Crystal record: MgNi2O3 (P-3m1)

The starting structure is that of NiO (Fm-3m), with 1/3 of the Ni replaced by Mg in one ordered arrangement.

PBEsol: plane-wave DFT (VASP), gave the structure
PBEsol0: hybrid DFT (VASP), at the PBEsol geometry
PBE+U: all-electron DFT (FLEUR; U = 6 eV on Ni 3d (fully localised limit, J = 0)), at the PBEsol geometry

Computing times, on virtual CPUs of a shared server
Method | k-points | One run
PBEsol (VASP) | 11×11×4 | not given
PBE+U (FLEUR) | 11×11×4 | 4.6 min on 2 CPUs
r2SCAN (VASP) | 11×11×4 | not given
PBEsol0 (VASP) | 6×6×2 | not given
One run is the wall time to compute the 6-atom cell from scratch, at fixed geometry with those k-points, plus any analysis of its bands, orbitals and charges, which differs between methods.

The PBEsol0 k-mesh misses a band edge, which was reached by a step of 0.08 eV along the PBEsol bands. The spins were started parallel, and another order may lie lower.

The crystal is trigonal (P-3m1). Its primitive cell in fractional coordinates:
a, b, c = 2.971, 2.971, 7.113 Å; α, β, γ = 90°, 90°, 120°
O 0.3333 0.6667 0.8337
O 0 0 0.5
O 0.6667 0.3333 0.1663
Mg 0 0 0
Ni 0.6667 0.3333 0.6678
Ni 0.3333 0.6667 0.3322

Band gap (eV): PBEsol gives 0.27, PBEsol0 gives 4.67, PBE+U gives 3.08
Formation energy (eV/atom): PBEsol gives −1.320
Spin moment per atom (μB): PBEsol gives 0.67, PBEsol0 gives 0.67, PBE+U gives 0.67
Volume per atom (Å³): PBEsol gives 9.06
Bulk modulus (GPa): PBEsol gives 197

The PBEsol gap is so narrow that the bands may be crossed or inverted. In Quantum ESPRESSO, PBEsol gives a band gap of 0.36 eV.

At 0 K, PBEsol finds no imaginary vibration at the zone centre.